Relaxed structures: IrCuAl2

Films of IrCuAl2 with (10-10) faces were cut to different thicknesses. Each has the bulk's composition, and bare surfaces. Indices refer to the conventional cell of the ordered crystal (P63mc). The in-plane lattice was held at the bulk's, and all atoms relaxed.

The (10-10) surface of IrCuAl2 (P63mc), 3.6 Å film, relaxed in PBEsol (VASP):
8
Lattice="4.1514 0 0 0 7.7377 0 0 0 15.399" pbc="T T F"
Cu 0 4.583 6.41
Ir 0 2.094 6.743
Al 0 7.339 6.685
Al 2.076 1.46 7.71
Al 2.076 5.329 7.689
Al 0 3.47 8.714
Ir 0 5.963 8.656
Cu 0 0.714 8.989

The (10-10) surface of IrCuAl2 (P63mc), 7.2 Å film, relaxed in PBEsol (VASP):
16
Lattice="4.1514 0 0 0 7.7377 0 0 0 18.9975" pbc="T T F"
Cu 0 5.087 5.992
Al 0 0.004 6.819
Ir 0 2.711 7.165
Al 2.076 4.389 7.288
Al 2.076 1.758 8.09
Ir 0 5.621 8.396
Cu 0 0.598 9.168
Al 2.076 6.914 9.334
Al 0 3.045 9.663
Cu 2.076 4.467 9.829
Ir 2.076 1.752 10.602
Al 0 5.627 10.907
Al 0 0.52 11.709
Ir 2.076 6.58 11.833
Al 2.076 3.873 12.178
Cu 2.076 1.218 13.005

The (10-10) surface of IrCuAl2 (P63mc), 10.8 Å film, relaxed in PBEsol (VASP):
24
Lattice="4.1514 0 0 0 7.7377 0 0 0 22.596" pbc="T T F"
Cu 0 4.988 6.203
Al 0 7.679 6.843
Ir 0 2.522 6.862
Al 2.076 4.515 7.5
Al 2.076 1.71 7.817
Ir 0 5.793 8.552
Cu 0 0.641 9.199
Al 0 3.213 9.23
Cu 2.076 4.566 9.971
Al 2.076 7.135 9.966
Ir 2.076 1.97 10.287
Al 0 5.564 11.03
Al 0 1.695 11.566
Ir 2.076 5.839 12.309
Cu 2.076 0.697 12.625
Al 2.076 3.266 12.63
Cu 0 4.51 13.397
Al 0 7.082 13.366
Ir 0 1.924 14.044
Al 2.076 5.579 14.779
Al 2.076 0.646 15.096
Ir 0 6.39 15.734
Al 0 3.81 15.753
Cu 0 1.119 16.393
